Relaxed structures: Ta2HfNbV2C4

In Ta2HfNbV2C4, every Hf atom was replaced by Ti or Cr. Each began in the structure of Ta2HfNbV2C4, and the atoms and the lattice relaxed within its symmetry.

Ta2HfNbV2C4 (Pm), relaxed in PBE (VASP):
{"group": "Pm", "cell": {"a": 5.411, "b": 3.123, "c": 7.514, "beta": 103.81}, "sites": [["C", "1a", 0.3892, 0, 0.1639], ["C", "1a", 0.6171, 0, 0.8382], ["C", "1b", 0.1099, 0.5, 0.8401], ["C", "1b", 0.8863, 0.5, 0.1651], ["Hf", "1a", 0.224, 0, 0.668], ["Nb", "1b", 0.7265, 0.5, 0.6762], ["Ta", "1a", 0.7735, 0, 0.3266], ["Ta", "1b", 0.2735, 0.5, 0.3205], ["V", "1a", 0.997, 0, 0.0004], ["V", "1b", 0.5031, 0.5, 0.0009]]}

Ta2HfNbV2C4 (Pm), relaxed in revTPSS (VASP):
{"group": "Pm", "cell": {"a": 5.378, "b": 3.103, "c": 7.474, "beta": 103.8}, "sites": [["C", "1a", 0.3888, 0, 0.1637], ["C", "1a", 0.6159, 0, 0.8398], ["C", "1b", 0.112, 0.5, 0.8411], ["C", "1b", 0.8863, 0.5, 0.1644], ["Hf", "1a", 0.2237, 0, 0.6673], ["Nb", "1b", 0.7254, 0.5, 0.6733], ["Ta", "1a", 0.7739, 0, 0.3272], ["Ta", "1b", 0.2736, 0.5, 0.3214], ["V", "1a", 0.9973, 0, 0.0006], ["V", "1b", 0.5029, 0.5, 0.0011]]}

Ta2HfNbV2C4 (Pm), relaxed in AM05 (SIESTA):
{"group": "Pm", "cell": {"a": 5.358, "b": 3.091, "c": 7.455, "beta": 103.79}, "sites": [["C", "1a", 0.3889, 0, 0.1635], ["C", "1a", 0.6169, 0, 0.839], ["C", "1b", 0.1107, 0.5, 0.8409], ["C", "1b", 0.8862, 0.5, 0.1647], ["Hf", "1a", 0.2237, 0, 0.6672], ["Nb", "1b", 0.7259, 0.5, 0.6746], ["Ta", "1a", 0.7738, 0, 0.3272], ["Ta", "1b", 0.2738, 0.5, 0.3213], ["V", "1a", 0.9971, 0, 0.0006], ["V", "1b", 0.503, 0.5, 0.001]]}

Ta2TiNbV2C4 (Pm), relaxed in AM05 (SIESTA):
{"group": "Pm", "cell": {"a": 5.287, "b": 3.054, "c": 7.364, "beta": 103.81}, "sites": [["C", "1a", 0.3878, 0, 0.165], ["C", "1a", 0.6088, 0, 0.8344], ["C", "1b", 0.1142, 0.5, 0.8327], ["C", "1b", 0.8875, 0.5, 0.1632], ["Nb", "1b", 0.7244, 0.5, 0.6706], ["Ta", "1a", 0.777, 0, 0.3299], ["Ta", "1b", 0.2752, 0.5, 0.3303], ["Ti", "1a", 0.2258, 0, 0.6753], ["V", "1a", 0.0002, 0, 0.9993], ["V", "1b", 0.4992, 0.5, 0.9992]]}

Ta2NbCrV2C4 (Pm), spin-polarized, relaxed in revTPSS (VASP) (doubtful):
{"group": "Pm", "cell": {"a": 5.235, "b": 3.029, "c": 7.319, "beta": 103.47}, "sites": [["C", "1a", 0.3856, 0, 0.166], ["C", "1a", 0.6003, 0, 0.8307], ["C", "1b", 0.1196, 0.5, 0.8234], ["C", "1b", 0.8888, 0.5, 0.1608], ["Cr", "1a", 0.2282, 0, 0.6845], ["Nb", "1b", 0.7233, 0.5, 0.6648], ["Ta", "1a", 0.7785, 0, 0.3325], ["Ta", "1b", 0.2748, 0.5, 0.3403], ["V", "1a", 0.0043, 0, 0.998], ["V", "1b", 0.4966, 0.5, 0.9991]]}

Ta2NbCrV2C4 (Pm), spin-polarized, relaxed in AM05 (SIESTA):
{"group": "Pm", "cell": {"a": 5.213, "b": 3.015, "c": 7.281, "beta": 103.4}, "sites": [["C", "1a", 0.3847, 0, 0.1657], ["C", "1a", 0.6003, 0, 0.829], ["C", "1b", 0.1195, 0.5, 0.8224], ["C", "1b", 0.8884, 0.5, 0.1606], ["Cr", "1a", 0.2319, 0, 0.6879], ["Nb", "1b", 0.725, 0.5, 0.6648], ["Ta", "1a", 0.7772, 0, 0.3326], ["Ta", "1b", 0.2742, 0.5, 0.3413], ["V", "1a", 0.0035, 0, 0.9977], ["V", "1b", 0.4953, 0.5, 0.9979]]}

Ta2NbCrV2C4 (Pm), held on the lattice of Ta2HfNbV2C4, spin-polarized, relaxed in PBE (VASP):
{"group": "Pm", "cell": {"a": 5.411, "b": 3.123, "c": 7.514, "beta": 103.81}, "sites": [["C", "1a", 0.3876, 0, 0.1669], ["C", "1a", 0.6004, 0, 0.8277], ["C", "1b", 0.1164, 0.5, 0.8223], ["C", "1b", 0.8892, 0.5, 0.1624], ["Cr", "1a", 0.2278, 0, 0.6938], ["Nb", "1b", 0.7245, 0.5, 0.6706], ["Ta", "1a", 0.7777, 0, 0.3277], ["Ta", "1b", 0.2752, 0.5, 0.3316], ["V", "1a", 0.0036, 0, 0.9999], ["V", "1b", 0.4978, 0.5, 0.9971]]}

Ta2NbCrV2C4 (Pm), held on the lattice of Ta2HfNbV2C4, spin-polarized, relaxed in AM05 (SIESTA) (doubtful):
{"group": "Pm", "cell": {"a": 5.357, "b": 3.092, "c": 7.456, "beta": 103.8}, "sites": [["C", "1a", 0.3862, 0, 0.1664], ["C", "1a", 0.5999, 0, 0.8281], ["C", "1b", 0.1179, 0.5, 0.8222], ["C", "1b", 0.8889, 0.5, 0.1616], ["Cr", "1a", 0.2326, 0, 0.6966], ["Nb", "1b", 0.7246, 0.5, 0.668], ["Ta", "1a", 0.7768, 0, 0.3283], ["Ta", "1b", 0.2746, 0.5, 0.3335], ["V", "1a", 0.0023, 0, 0.9985], ["V", "1b", 0.4962, 0.5, 0.9968]]}
